Crystal record: TiWAl2Sn2 (Cc)

This crystal was modelled from TiWSn4 (Fdd2; itself made from VSn2 by substitution) by replacing 50% of the Sn by Al in an ordered pattern.

Method
PBEsol: plane-wave DFT (Quantum ESPRESSO), gave the structure
PET-OMAD-S: machine-learned potential, relaxed for itself

Computing times, on virtual CPUs of a shared server
Method | k-points | One run
PBEsol (Quantum ESPRESSO) | 6×6×6 | 5.3 min on 16 CPUs
revTPSS (VASP) | 6×6×6 | not given
PET-OMAD-S | n/a | under 1 s on 1 CPU
One run is the wall time to compute the 12-atom cell from scratch, at fixed geometry with those k-points, plus any analysis of its bands, orbitals and charges, which differs between methods.

The density of states is a broadened average over interpolated bands, and can be 20% or more from the value at the Fermi level itself.

Structure
The crystal is monoclinic (Cc). Its primitive cell in POSCAR format:
TiWAl2Sn2
1.0
2.6048 -4.6956 -0.0325
5.3693 0.0693 -0.0325
-1.4366 -2.3509 9.2298
Ti Al Sn W
2 4 4 2
Direct
0.6315 0.871 0.7579
0.3631 0.6394 0.2579
0.9087 0.9295 0.4961
0.6834 0.6548 0.9961
0.1625 0.3328 0.6896
0.8931 0.1022 0.1897
0.5753 0.5843 0.498
0.3362 0.3234 0.998
0.3346 0.167 0.3178
0.0992 0.9024 0.8178
0.8733 0.6295 0.2404
0.6391 0.3637 0.7404

Properties
Formation energy (eV/atom): PBEsol gives −0.016, PET-OMAD-S gives 0.008
Volume per atom (Å³): PBEsol gives 19.53, PET-OMAD-S gives 19.54
Bulk modulus (GPa): PET-OMAD-S gives 90
Density of states within 0.4 eV of E_F (states/eV per atom): PBEsol gives 0.54

It has no band gap in PBEsol.

Stability
At 0 K, PET-OMAD-S finds no imaginary vibration in a supercell of 48 atoms.